TaW4CN4 (P-6m2)

This crystal was modelled from TaNb4CN4 (P-6m2; itself made from NbN by substitution) by replacing Nb by W.

How was it computed?
PBE: plane-wave DFT (GPAW), gave the structure
PET-OMAD-S: machine-learned potential, relaxed for itself

Computing times, on virtual CPUs of a shared server
Method | k-points | One run
PBE (GPAW) | 12×12×2 | 1.9 min on 6 CPUs
r2SCAN (VASP) | 12×12×2 | not given
PET-OMAD-S | n/a | under 1 s on 1 CPU
One run is the wall time to compute the 10-atom cell from scratch, at fixed geometry with those k-points, plus any analysis of its bands, orbitals and charges, which differs between methods.

The density of states is a broadened average over interpolated bands, and can be 20% or more from the value at the Fermi level itself. The formation energy's elemental references include diamond-cubic C.

Where are the atoms?
The crystal is hexagonal (P-6m2). Its primitive cell in fractional coordinates:
a, b, c = 2.901, 2.901, 14.367 Å; α, β, γ = 90°, 90°, 120°
C 0 0 0
N 0 0 0.8004
N 0 0 0.1996
N 0 0 0.3977
N 0 0 0.6023
W 0.3333 0.6667 0.9016
W 0.3333 0.6667 0.0984
W 0.3333 0.6667 0.2985
W 0.3333 0.6667 0.7015
Ta 0.3333 0.6667 0.5

What does the calculation predict?
Property | PBE | PET-OMAD-S
Formation energy (eV/atom) | −0.346 | −0.528
Volume per atom (Å³) | 10.47 | 10.25
Bulk modulus (GPa) | n/a | 356
Density of states at E_F (states/eV per atom) | 0.38 | n/a

It has no band gap in PBE, and the states at the Fermi level are mainly W d.

What is known of its stability?
At 0 K, PET-OMAD-S finds no imaginary vibration in a supercell of 40 atoms.